Fe4CoBi4 (I4/m)

This crystal was built from Fe5Sb4 (I4/m) by replacing 20% of the Fe by Co in an ordered pattern, then replacing Sb by Bi.

Method
The geometry is from r2SCAN (VASP, 450 eV cutoff) under symmetry constraints. Single-point runs followed with SOGGA (VASP). Values from PBEsol (VASP) and the machine-learned potential MACE-MPA-0 follow a separate relaxation.

Computing times, on virtual CPUs of a shared Intel Xeon server
Method | k-points | One run
r2SCAN (VASP) | 9×9×9 | not given
PBEsol (VASP) | 9×9×9 | not given
SOGGA (VASP) | 9×9×9 | not given
MACE-MPA-0 | n/a | under 1 s on 1 CPU
PBEsol+DMFT (w2dynamics) | 10×10×10 | 11 min on 16 CPUs
One run is the wall time to compute the 9-atom cell from scratch, at fixed geometry with those k-points, plus any analysis of its bands, orbitals and charges, which differs between methods. DMFT's k-points and times are for primitive cells, which can have fewer atoms, and one run covers its bands and all the iterations of its loop.

r2SCAN tends to overstate a metal's moments. SOGGA is a GGA for solids, which keeps the gradient expansion to second order. The density of states is a broadened average over interpolated bands, and can be 20% or more from the value at the Fermi level itself. The spins were started parallel, and another order may lie lower.

Structure
The crystal is tetragonal (I4/m). Its primitive cell in POSCAR format:
Fe4CoBi4
1.0
-4.8389 4.8389 1.9874
4.8389 -4.8389 1.9874
4.8389 4.8389 -1.9874
Co Fe Bi
1 4 4
Direct
0 0 0
0.3467 0.4189 0.7656
0.6533 0.5811 0.2344
0.5811 0.3467 0.9278
0.4189 0.6533 0.0722
0.0825 0.282 0.3645
0.9175 0.718 0.6355
0.718 0.0825 0.8004
0.282 0.9175 0.1996

Properties
Property | Method and value
Formation energy (eV/atom) | r2SCAN gives 0.209, PBEsol gives 0.204, MACE-MPA-0 gives 0.196
Spin moment per atom (μB) | r2SCAN gives 1.38, PBEsol gives 1.20, SOGGA gives 1.28
Volume per atom (Å³) | r2SCAN gives 20.68, PBEsol gives 19.33, MACE-MPA-0 gives 20.45
Density of states at E_F (states/eV per atom) | r2SCAN gives 0.48, PBEsol gives 0.91, SOGGA gives 0.80

It has no band gap in r2SCAN. Dynamical mean-field theory (PBEsol+DMFT in w2dynamics; U = 7.3 eV and J = 0.88 eV on Co d; U = 6.6 eV and J = 0.82 eV on Fe d) describes the paramagnet at 600 K. Such results depend on U and J. The paramagnet is a metal whose quasiparticles are damped, so its mass enhancement is rough. It has a mass enhancement of 4.1 and unscreened d moments of up to 2.0 μB.

Stability
At 0 K, MACE-MPA-0 finds almost no stiffness against one strain. In r2SCAN it is unstable against its elements.